Crystal record: Se3S5 (Cm)

Se3S5 was built from Te (Pmc21) by replacing Te by Se, then replacing 62.5% of the Se by S in an ordered pattern.

How was it computed?
PBE+D3(BJ): plane-wave DFT (VASP), gave the structure

Computing times, on virtual CPUs of a shared server
Method | k-points | Work | Runs | Total CPU time
PBE+D3(BJ) (VASP) | 8×8×4 | 5 cells of 8 atoms, relaxed | 50 | 81 min
r2SCAN+D3(BJ) (VASP) | 8×8×4 | 3 cells of 8 atoms, fixed geometry | 7 | 24 min
This crystal was computed as one of a series. A total includes any relaxation, mostly from another method's geometry, and further runs for band edges, spin states, other properties or references, whose cells and meshes can differ.

A machine-learned potential finds that this structure, once disturbed, distorts and gains at least 19 meV per atom. The formation energy's elemental references include the S8 molecule. The density of states is a broadened average over interpolated bands, and can be 20% or more from the value at the Fermi level itself.

Where are the atoms?
{"space_group": "Cm (No. 8)", "abc_angstrom": [8.357, 5.12, 8.035], "angles": [90, 90.15, 90], "sites": [["S", "2a", 0.951, 0, 0.2241], ["Se", "2a", 0.458, 0, 0.2255], ["S", "2a", 0.0474, 0, 0.7266], ["S", "2a", 0.5509, 0, 0.7196], ["Se", "2a", 0.7886, 0, 0.0017], ["S", "2a", 0.2947, 0, 0.0047], ["Se", "2a", 0.2087, 0, 0.5036], ["S", "2a", 0.7006, 0, 0.5142]]}

What does the calculation predict?
Method | Formation energy (eV/atom) | Volume per atom (Å³) | Density of states within 0.4 eV of E_F (states/eV per atom)
PBE+D3(BJ) | 0.147 | 21.49 | 0.44

It has no band gap in PBE+D3(BJ), and the states at the Fermi level are mainly S p and Se p.

What is known of its stability?
In PBE+D3(BJ) it is unstable against its elements.